Relaxed structures: HfZr4C2N3

In HfZr4C2N3, every N atom was replaced by O or P. Each began in the structure of HfZr4C2N3, and the atoms and the lattice relaxed within its symmetry.

HfZr4C2N3 (R-3m), relaxed in PBEsol (SIESTA):
{"group": "R-3m", "cell": {"a": 3.254, "c": 39.823}, "sites": [["C", "6c", 0, 0, 0.0996], ["Hf", "3a", 0, 0, 0], ["N", "3b", 0, 0, 0.5], ["N", "6c", 0, 0, 0.3024], ["Zr", "6c", 0, 0, 0.2008], ["Zr", "6c", 0, 0, 0.3999]]}

HfZr4C2O3 (R-3m), unstable to distortion according to a learned potential, relaxed in PBEsol (SIESTA):
{"group": "R-3m", "cell": {"a": 3.268, "c": 39.706}, "sites": [["C", "6c", 0, 0, 0.0992], ["Hf", "3a", 0, 0, 0], ["O", "3b", 0, 0, 0.5], ["O", "6c", 0, 0, 0.3037], ["Zr", "6c", 0, 0, 0.2029], ["Zr", "6c", 0, 0, 0.4008]]}

HfZr4C2P3 (R-3m), relaxed in PBEsol (SIESTA):
{"group": "R-3m", "cell": {"a": 3.492, "c": 44.65}, "sites": [["C", "6c", 0, 0, 0.101], ["Hf", "3a", 0, 0, 0], ["P", "3b", 0, 0, 0.5], ["P", "6c", 0, 0, 0.2983], ["Zr", "6c", 0, 0, 0.2046], ["Zr", "6c", 0, 0, 0.4061]]}

HfZr4C2O3 (R-3m), held on the lattice of HfZr4C2N3, relaxed in PBE (VASP):
{"group": "R-3m", "cell": {"a": 3.278, "c": 40.125}, "sites": [["C", "6c", 0, 0, 0.0993], ["Hf", "3a", 0, 0, 0], ["O", "3b", 0, 0, 0.5], ["O", "6c", 0, 0, 0.3039], ["Zr", "6c", 0, 0, 0.2031], ["Zr", "6c", 0, 0, 0.401]]}

HfZr4C2O3 (R-3m), held on the lattice of HfZr4C2N3, relaxed in PBEsol (SIESTA):
{"group": "R-3m", "cell": {"a": 3.254, "c": 39.825}, "sites": [["C", "6c", 0, 0, 0.0993], ["Hf", "3a", 0, 0, 0], ["O", "3b", 0, 0, 0.5], ["O", "6c", 0, 0, 0.3035], ["Zr", "6c", 0, 0, 0.2028], ["Zr", "6c", 0, 0, 0.4008]]}
